Trigonal CsNa2LaI6 from first principles

The starting structure is a calculated one from the Alexandria database (agm004962821).

We optimised the atoms and lattice with plane-wave r2SCAN in our DFT code, keeping the symmetry. We then ran the hybrid HSE06 (our DFT code) and LDA+SOC (GPAW) on the result. For comparison we relaxed it with PBEsol (our DFT code).

Computing times, on virtual CPUs of a shared AMD EPYC server
Method | k-points | One run
r2SCAN (our DFT code) | 4×4×4 | 79 s on 1 CPU
PBEsol (our DFT code) | 4×4×4 | 47 s on 1 CPU
LDA+SOC (GPAW) | 4×4×4 | not given
TPSS (Quantum ESPRESSO) | 4×4×4 | not given
SCAN+rVV10 (VASP) | 4×4×4 | not given
DD-RSH-CAM (VASP) | 2×2×2 | not given
HSE06 (our DFT code) | 2×2×2 | 52 s on 1 CPU
HSE06+BSE (VASP) | 3×3×3 | not given
One run is the wall time to compute the 10-atom cell from scratch, at fixed geometry with those k-points, plus any analysis of its bands, orbitals and charges, which differs between methods. One run of DD-RSH-CAM (VASP) leaves out the run for its permittivity. The time of a method with +BSE in its name includes its semilocal bands and screening, but not the run whose gap it borrows.

The formation energy's elemental references include the I2 molecule.

The crystal is trigonal (R3). Its primitive cell in extended XYZ format, in Å:
10
Lattice="4.1683 2.4066 7.5995 -4.1683 2.4066 7.5995 0 -4.8132 7.5995" pbc="T T T"
Na 0 0 18.206
Na 0 0 6.415
I -1.399 -2.399 12.361
I -1.378 2.411 12.361
I 2.777 -0.012 12.361
I 1.754 -1.657 8.665
I -2.312 -0.691 8.665
I 0.558 2.348 8.665
Cs 0 0 0.075
La 0 0 10.75

Cs has 6 I at 3.74 to 4.02 Å; Na has 6 I at 3.19 to 3.30 Å; La has 6 I at 3.19 to 3.21 Å.

At 0 K, r2SCAN finds no imaginary vibration at the zone centre, though PBEsol finds a vibration that is very soft or unstable.

Band gap (eV): r2SCAN gives 3.45, HSE06 gives 4.46, PBEsol gives 3.10, LDA+SOC gives 2.49
Formation energy (eV/atom): r2SCAN gives −1.784, PBEsol gives −1.587
Volume per atom (Å³): r2SCAN gives 45.74, PBEsol gives 43.78
Mean static permittivity: r2SCAN gives 6.8
Bulk modulus (GPa): PBEsol gives 11
Long-wavelength refractive index: r2SCAN gives 1.80, PBEsol gives 1.89
Shear modulus (GPa): PBEsol gives 4

In r2SCAN the valence edge is mainly I p; the conduction edge is mainly La f. The hybrid DD-RSH-CAM in the program VASP disagrees on the band gap, giving 5.75 eV.